Relaxed structures: ZnSb2Se

In ZnSb2Se, a fraction x of the Se atoms was replaced by S. Every composition used one cell of 12 atoms with 3 of these sites, and the atoms and the lattice relaxed.

ZnSb2Se (started in R3m), relaxed in LDA (VASP):
{"group": "Cm", "cell": {"a": 6.997, "b": 4.04, "c": 8.017, "beta": 106.93}, "sites": [["Sb", "2a", 0.1122, 0, 0.3361], ["Sb", "2a", 0.3491, 0.5, 0.5467], ["Se", "2a", 0.1317, 0.5, 0.8956], ["Zn", "2a", 0.4948, 0.5, 0.985]]}

Zn3Sb6Se2S (Cm), relaxed in rVV10 (our DFT code) (doubtful: it relaxed to a cell whose proportions differ from the given one's by over 8%):
{"group": "Cm", "cell": {"a": 7.13, "b": 12.349, "c": 8.395, "beta": 106.44}, "sites": [["S", "2a", 0.3624, 0, 0.0864], ["Sb", "2a", 0.1538, 0, 0.4581], ["Sb", "2a", 0.3902, 0.5, 0.6636], ["Sb", "4b", 0.1533, 0.3336, 0.461], ["Sb", "4b", 0.387, 0.1665, 0.664], ["Se", "4b", 0.3657, 0.3335, 0.098], ["Zn", "2a", 0.0181, 0, 0.0182], ["Zn", "4b", 0, 0.3389, 0.0188]]}

Zn3Sb6Se2S (Cm), relaxed in LDA (VASP):
{"group": "Cm", "cell": {"a": 6.935, "b": 12.01, "c": 8.017, "beta": 106.76}, "sites": [["S", "2a", 0.3645, 0, 0.0924], ["Sb", "2a", 0.1516, 0, 0.451], ["Sb", "2a", 0.391, 0.5, 0.6651], ["Sb", "4b", 0.1509, 0.3336, 0.4541], ["Sb", "4b", 0.3875, 0.1665, 0.6657], ["Se", "4b", 0.3671, 0.3336, 0.1025], ["Zn", "2a", 0.0184, 0, 0.0185], ["Zn", "4b", 0, 0.3389, 0.0192]]}

Zn3Sb6Se2S (Cm), relaxed in HSE06+D3(BJ) (our DFT code):
{"group": "Cm", "cell": {"a": 6.929, "b": 12.002, "c": 8.057, "beta": 106.66}, "sites": [["S", "2a", 0.3647, 0, 0.0929], ["Sb", "2a", 0.1526, 0, 0.4537], ["Sb", "2a", 0.3901, 0.5, 0.6626], ["Sb", "4b", 0.1517, 0.3337, 0.4567], ["Sb", "4b", 0.3866, 0.1666, 0.6631], ["Se", "4b", 0.3672, 0.3336, 0.1025], ["Zn", "2a", 0.0177, 0, 0.0181], ["Zn", "4b", 0.0003, 0.3386, 0.0189]]}

Zn3Sb6SeS2 (Cm), relaxed in rVV10 (our DFT code) (doubtful: it relaxed to a cell whose proportions differ from the given one's by over 8%):
{"group": "Cm", "cell": {"a": 7.062, "b": 12.23, "c": 8.41, "beta": 106.24}, "sites": [["S", "4b", 0.3051, 0.3332, 0.9155], ["Sb", "2a", 0.0137, 0.5, 0.5384], ["Sb", "2a", 0.2805, 0.5, 0.3348], ["Sb", "4b", 0.0131, 0.1671, 0.5412], ["Sb", "4b", 0.277, 0.1668, 0.335], ["Se", "2a", 0.3016, 0, 0.9032], ["Zn", "2a", 0.1716, 0.5, 0.9767], ["Zn", "4b", 0.1528, 0.1725, 0.9768]]}

Zn3Sb6SeS2 (Cm), relaxed in HSE06+D3(BJ) (our DFT code):
{"group": "Cm", "cell": {"a": 6.875, "b": 11.908, "c": 8.062, "beta": 106.53}, "sites": [["S", "4b", 0.3031, 0.3331, 0.91], ["Sb", "2a", 0.0153, 0.5, 0.5426], ["Sb", "2a", 0.2809, 0.5, 0.3356], ["Sb", "4b", 0.0144, 0.1672, 0.5454], ["Sb", "4b", 0.2772, 0.1667, 0.3359], ["Se", "2a", 0.3005, 0, 0.8996], ["Zn", "2a", 0.171, 0.5, 0.9764], ["Zn", "4b", 0.153, 0.1721, 0.9767]]}

ZnSb2S (R3m), relaxed in LDA (VASP):
{"group": "R3m", "cell": {"a": 3.931, "c": 23.138}, "sites": [["S", "3a", 0, 0, 0.6375], ["Sb", "3a", 0, 0, 0.1105], ["Sb", "3a", 0, 0, 0.849], ["Zn", "3a", 0, 0, 0.9909]]}
